Relaxed structures: TaC

In TaC, every C atom was replaced by B, Si or P. Each began in the structure of TaC, and the atoms and the lattice relaxed within its symmetry.

TaB (Fm-3m), relaxed in PBE (GPAW):
{"group": "Fm-3m", "cell": {"a": 4.601}, "sites": [["B", "4b", 0, 0, 0.5], ["Ta", "4a", 0, 0, 0]]}

TaSi (Fm-3m), unstable to distortion according to a learned potential, relaxed in PBE (GPAW):
{"group": "Fm-3m", "cell": {"a": 5.156}, "sites": [["Si", "4b", 0, 0, 0.5], ["Ta", "4a", 0, 0, 0]]}

TaP (Fm-3m), unstable to distortion according to a learned potential, relaxed in PBE (GPAW):
{"group": "Fm-3m", "cell": {"a": 5.068}, "sites": [["P", "4b", 0, 0, 0.5], ["Ta", "4a", 0, 0, 0]]}

TaB (Fm-3m), held on the lattice of TaC, relaxed in PBE (GPAW):
{"group": "Fm-3m", "cell": {"a": 4.477}, "sites": [["B", "4b", 0, 0, 0.5], ["Ta", "4a", 0, 0, 0]]}
